Relaxed structures: BSbO4

Films of BSbO4 with (110) faces were cut to different thicknesses. Each has the bulk's composition, and bare surfaces. The in-plane lattice was held at the bulk's, and all atoms relaxed.

BSbO4 (I41/amd), relaxed in r2SCAN+D3(BJ)-ATM:
{"group": "I4_1/amd", "origin": 2, "cell": {"a": 6.221, "c": 5.541}, "sites": [["B", "4a", 0, 0.25, 0.875], ["O", "16h", 0, 0.0733, 0.6974], ["Sb", "4b", 0, 0.25, 0.375]]}

The (110) surface of BSbO4 (I41/amd), 4.4 Å film, relaxed in r2SCAN:
12
Lattice="5.2086 0.0113 0 -2.2669 4.6894 0 0 0 16.776" pbc="T T F"
O 1.101 0.653 6.323
O 1.84 4.048 6.323
B 0 0 7.071
Sb 1.471 2.35 7.363
O -0.298 1.278 7.941
O 3.24 3.422 7.941
O 2.306 1.284 8.835
O 0.635 3.417 8.835
Sb -1.133 2.345 9.413
B 2.604 0.006 9.705
O 3.706 0.659 10.453
O -0.764 4.042 10.453

The (110) surface of BSbO4 (I41/amd), 4.4 Å film, relaxed in PBEsol:
12
Lattice="5.232 0.0005 0 -2.2868 4.7057 0 0 0 16.776" pbc="T T F"
O 1.101 0.646 6.311
O 1.845 4.06 6.311
B 0 0 7.07
Sb 1.473 2.353 7.359
O -0.297 1.281 7.934
O 3.243 3.425 7.934
O 2.319 1.281 8.842
O 0.627 3.425 8.842
Sb -1.143 2.353 9.417
B 2.616 0 9.706
O 3.717 0.646 10.465
O -0.771 4.06 10.465

The (110) surface of BSbO4 (I41/amd), 4.4 Å film, relaxed in r2SCAN+D3(BJ)-ATM:
12
Lattice="5.1989 0.0149 0 -2.2594 4.6823 0 0 0 16.776" pbc="T T F"
O 1.103 0.651 6.324
O 1.837 4.046 6.324
B 0 0 7.072
Sb 1.47 2.349 7.362
O -0.297 1.277 7.94
O 3.237 3.42 7.94
O 2.302 1.284 8.836
O 0.637 3.413 8.836
Sb -1.13 2.341 9.414
B 2.599 0.007 9.704
O 3.702 0.659 10.452
O -0.763 4.038 10.452

The (110) surface of BSbO4 (I41/amd), 6.7 Å film, relaxed in r2SCAN:
18
Lattice="5.2086 0.0113 0 -2.2669 4.6894 0 0 0 18.9937" pbc="T T F"
O 1.102 0.642 6.339
O 1.839 4.058 6.339
B 0 0 7.108
Sb 1.471 2.35 7.361
O -0.244 1.281 7.994
O 3.186 3.42 7.994
O 2.431 1.251 8.738
O 0.511 3.45 8.738
B 2.604 0.006 9.497
Sb -1.133 2.345 9.497
O 3.8 0.395 10.255
O -0.858 4.306 10.255
O 0.212 2.01 11
O 2.729 2.691 11
Sb 0 0 11.632
B 1.471 2.35 11.886
O 1.375 1.078 12.655
O 1.567 3.623 12.655

The (110) surface of BSbO4 (I41/amd), 6.7 Å film, relaxed in PBEsol:
18
Lattice="5.232 0.0005 0 -2.2868 4.7057 0 0 0 18.9937" pbc="T T F"
O 1.103 0.635 6.321
O 1.842 4.071 6.321
B 0 0 7.101
Sb 1.473 2.353 7.35
O -0.244 1.283 7.979
O 3.189 3.423 7.979
O 2.443 1.248 8.737
O 0.502 3.459 8.737
B 2.616 0 9.497
Sb -1.143 2.353 9.497
O 3.813 0.39 10.257
O -0.868 4.316 10.257
O 0.212 2.011 11.015
O 2.733 2.695 11.015
Sb 0 0 11.644
B 1.473 2.353 11.893
O 1.384 1.083 12.673
O 1.561 3.623 12.673

The (110) surface of BSbO4 (I41/amd), 6.7 Å film, relaxed in r2SCAN+D3(BJ)-ATM:
18
Lattice="5.1989 0.0149 0 -2.2594 4.6823 0 0 0 18.9937" pbc="T T F"
O 1.103 0.641 6.341
O 1.836 4.057 6.341
B 0 0 7.111
Sb 1.47 2.349 7.361
O -0.244 1.279 7.994
O 3.183 3.418 7.994
O 2.426 1.252 8.74
O 0.513 3.445 8.74
B 2.599 0.007 9.497
Sb -1.13 2.341 9.497
O 3.795 0.396 10.254
O -0.855 4.301 10.254
O 0.213 2.009 10.999
O 2.726 2.689 10.999
Sb 0 0 11.633
B 1.47 2.349 11.883
O 1.376 1.076 12.653
O 1.564 3.621 12.653

The (110) surface of BSbO4 (I41/amd), 8.9 Å film, relaxed in r2SCAN:
24
Lattice="5.2086 0.0113 0 -2.2669 4.6894 0 0 0 21.2114" pbc="T T F"
O 1.101 0.645 6.345
O 1.84 4.056 6.345
B 0 0 7.11
Sb 1.471 2.35 7.37
O -0.252 1.282 7.995
O 3.193 3.418 7.995
O 2.416 1.249 8.753
O 0.525 3.451 8.753
B 2.604 0.006 9.523
Sb -1.133 2.345 9.494
O 3.777 0.447 10.294
O -0.835 4.254 10.294
O 0.298 1.909 10.918
O 2.644 2.791 10.918
Sb 0 0 11.717
B 1.471 2.35 11.688
O 1.659 1.107 12.459
O 1.283 3.594 12.459
O 4.327 1.074 13.216
O -1.385 3.627 13.216
Sb 2.604 0.006 13.842
B -1.133 2.345 14.101
O 2.974 1.711 14.867
O -0.032 2.989 14.867

The (110) surface of BSbO4 (I41/amd), 8.9 Å film, relaxed in PBEsol:
24
Lattice="5.232 0.0005 0 -2.2868 4.7057 0 0 0 21.2114" pbc="T T F"
O 1.102 0.637 6.32
O 1.843 4.069 6.32
B 0 0 7.096
Sb 1.473 2.353 7.352
O -0.251 1.285 7.973
O 3.197 3.421 7.973
O 2.428 1.246 8.744
O 0.517 3.46 8.744
B 2.616 0 9.516
Sb -1.143 2.353 9.487
O 3.789 0.443 10.288
O -0.844 4.263 10.288
O 0.299 1.911 10.923
O 2.646 2.796 10.923
Sb 0 0 11.725
B 1.473 2.353 11.695
O 1.66 1.107 12.467
O 1.285 3.599 12.467
O 4.34 1.068 13.239
O -1.395 3.638 13.239
Sb 2.616 0 13.86
B -1.143 2.353 14.115
O 2.987 1.716 14.891
O -0.041 2.99 14.891

The (110) surface of BSbO4 (I41/amd), 8.9 Å film, relaxed in r2SCAN+D3(BJ)-ATM:
24
Lattice="5.1989 0.0149 0 -2.2594 4.6823 0 0 0 21.2114" pbc="T T F"
O 1.102 0.643 6.349
O 1.837 4.054 6.349
B 0 0 7.115
Sb 1.47 2.349 7.372
O -0.251 1.28 7.998
O 3.191 3.417 7.998
O 2.412 1.25 8.756
O 0.528 3.447 8.756
B 2.599 0.007 9.525
Sb -1.13 2.341 9.496
O 3.771 0.447 10.295
O -0.832 4.25 10.295
O 0.298 1.909 10.917
O 2.642 2.789 10.917
Sb 0 0 11.715
B 1.47 2.349 11.686
O 1.658 1.106 12.456
O 1.282 3.591 12.456
O 4.32 1.076 13.213
O -1.381 3.621 13.213
Sb 2.599 0.007 13.839
B -1.13 2.341 14.096
O 2.967 1.713 14.863
O -0.028 2.984 14.863
